Relaxed structures: Ag3Cu5O4

The amount of Pb in Ag3Cu5O4 was varied, by putting it in place of one Cu atom (site 1 of 4) in cells of 24 and 12 atoms. In each cell the atoms and the lattice relaxed.

Ag3Cu5O4 (Cm), relaxed in PBE+U (SIESTA):
{"group": "Cm", "cell": {"a": 6.347, "b": 6.4, "c": 9.139, "beta": 95.94}, "sites": [["Ag", "2a", 0.2353, 0, 0.3937], ["Ag", "4b", 0.0205, 0.2519, 0.1129], ["Cu", "2a", 0.2359, 0.5, 0.3955], ["Cu", "2a", 0.2609, 0.5, 0.8561], ["Cu", "2a", 0.2648, 0, 0.8576], ["Cu", "4b", 0.4828, 0.2497, 0.6359], ["O", "2a", 0.0281, 0, 0.9631], ["O", "2a", 0.4776, 0.5, 0.5288], ["O", "2a", 0.4952, 0, 0.2627], ["O", "2a", 0.4956, 0, 0.745]]}

Pb substituting for Cu (site 1 of 4) in Ag3Cu5O4 (Cm), 10% Pb, relaxed in PBEsol (VASP):
24
Lattice="0 5.9463 0 -0.8416 0 -6.3329 -8.8961 -2.9732 3.6805" pbc="T T T"
Cu -1.964 0 -4.882
Cu -2.071 2.973 -4.906
Cu -6.222 0 -3.871
O -1.054 2.973 -3.382
Cu -3.719 1.477 -3.256
O -4.78 2.973 -3.335
Cu -3.719 4.469 -3.256
O -2.612 0 -3.148
Ag -8.675 -1.458 -2.693
Ag -8.675 1.458 -2.693
O -7.221 0 -2.353
Cu -1.73 2.973 -1.693
Cu -1.535 0 -1.65
Ag -5.091 0 -1.373
Pb -5.325 2.973 -1.012
O -0.391 0 -0.228
O -2.41 2.973 0.005
Ag -8.551 -1.518 0.375
Cu -3.34 1.406 0.436
Ag -8.551 1.518 0.375
O -7.118 2.973 0.432
Cu -3.34 4.54 0.436
O -4.442 0 0.893
Ag -5.842 2.973 2.106

Pb substituting for Cu (site 1 of 4) in Ag3Cu5O4 (Cm), 10% Pb, relaxed in PBE+U (SIESTA):
24
Lattice="0 6.3054 0 -0.7417 0 -6.5647 -8.8735 -3.1527 3.9526" pbc="T T T"
Cu -1.931 3.153 -4.952
Cu -1.839 0 -4.906
Cu -6.115 0 -4.169
O -4.664 3.153 -3.378
Cu -3.659 1.554 -3.301
O -0.981 3.153 -3.331
Cu -3.659 4.751 -3.301
O -2.589 0 -3.158
Ag -8.593 -1.543 -2.74
Ag -8.593 1.543 -2.74
O -7.119 0 -2.598
Cu -1.526 0 -1.597
Cu -1.61 3.153 -1.575
Ag -5.24 0 -1.32
Pb -5.255 3.153 -1.053
O -0.407 0 -0.093
O -2.376 3.153 0.136
O -7.082 3.153 0.427
Ag -8.477 -1.598 0.541
Cu -3.268 1.506 0.512
Ag -8.477 1.598 0.541
Cu -3.268 4.8 0.512
O -4.36 0 0.816
Ag -5.792 3.153 2.145

Pb substituting for Cu (site 1 of 4) in Ag3Cu5O4 (Cm), 20% Pb, relaxed in PBEsol (VASP) (doubtful):
12
Lattice="-0.061 -2.9213 -3.0929 -0.061 2.9213 -3.0929 10.0135 0 -1.7404" pbc="T T T"
O 9.402 0 -7.626
O 5.301 0 -7.068
Cu 8.489 0 -6.051
Pb 3.395 0 -5.534
O 7.528 0 -4.491
Cu 6.45 -1.489 -4.233
Cu 6.45 1.489 -4.233
O 2.349 0 -3.331
Ag 0.854 -1.399 -3.065
Ag 0.854 1.399 -3.065
Ag 4.631 0 -2.957
Cu 8.53 0 -2.959

Pb substituting for Cu (site 1 of 4) in Ag3Cu5O4 (Cm), 20% Pb, relaxed in PBE+U (SIESTA):
12
Lattice="-0.1483 -3.0499 -3.1705 -0.1483 3.0499 -3.1705 10.1615 0 -1.5043" pbc="T T T"
O 9.376 0 -7.602
O 5.244 0 -7.123
Cu 8.5 0 -5.954
Pb 3.308 0 -5.586
O 7.548 0 -4.339
Cu 6.468 -1.545 -4.16
Cu 6.468 1.545 -4.16
O 2.292 0 -3.346
Ag 0.77 -1.455 -3.125
Ag 0.77 1.455 -3.125
Ag 4.581 0 -2.828
Cu 8.646 0 -2.818
